Cubic Mg2HfTiO6 from first principles

This crystal was built from Ba2HfTiO6 (Imm2; itself made from BaTiO3 by substitution) by replacing Ba by Mg.

VASP relaxed the cell in PBE, with PBE PAW potentials (O, Mg, Ti_sv, Hf_pv), a 520 eV cutoff, Gaussian smearing of 0.02 eV. That geometry also served for the hybrid HSEsol (VASP). A copy was also relaxed with the machine-learned potential SevenNet-l3i5 and r2SCAN (VASP).

Computing times, on virtual CPUs of a shared server
Method | k-points | One run
PBE (VASP) | 6×6×6 | 48 s on 1 CPU
r2SCAN (VASP) | 6×6×6 | 2.8 min on 1 CPU
HSEsol (VASP) | 3×3×3 | 8.2 min on 1 CPU
SevenNet-l3i5 | n/a | 1.3 s on 1 CPU
One run is the wall time to compute the 10-atom cell from scratch, at fixed geometry with those k-points, plus any analysis of its bands, orbitals and charges, which differs between methods.

A machine-learned potential finds that this structure, once disturbed, distorts and gains at least 491 meV per atom.

The crystal is cubic (Fm-3m). Its primitive cell in fractional coordinates:
a, b, c = 5.589, 5.589, 5.589 Å; α, β, γ = 120°, 90°, 120°
O 0.7476 0.9912 0.2436
O 0.7476 0.504 0.7564
O 0.2604 0.504 0.7564
O 0.2604 0.0168 0.7564
O 0.2604 0.504 0.2436
O 0.7476 0.504 0.2436
Ti 0.504 0.504 0
Mg 0.754 0.004 0.75
Mg 0.254 0.004 0.25
Hf 0.004 0.504 0.5

Hf has 6 O at 2.03 Å; Ti has 6 O at 1.93 Å.

Band gap (eV): PBE gives 1.12, HSEsol gives 2.45, r2SCAN gives 1.92
Formation energy (eV/atom): PBE gives −2.573, SevenNet-l3i5 gives −2.554
Volume per atom (Å³): PBE gives 12.35, SevenNet-l3i5 gives 12.38, r2SCAN gives 12.08
Harmonic-mean electron mass (m_e): PBE gives 0.272, r2SCAN gives 0.322
Highest TO phonon at Γ (cm⁻¹): PBE gives 916, SevenNet-l3i5 gives 927

In PBE the gap is direct; the valence edge is mainly O p; the conduction edge is mainly Mg s.

At 0 K, PBE finds it unstable, with imaginary vibration at the zone centre (down to 305i cm⁻¹).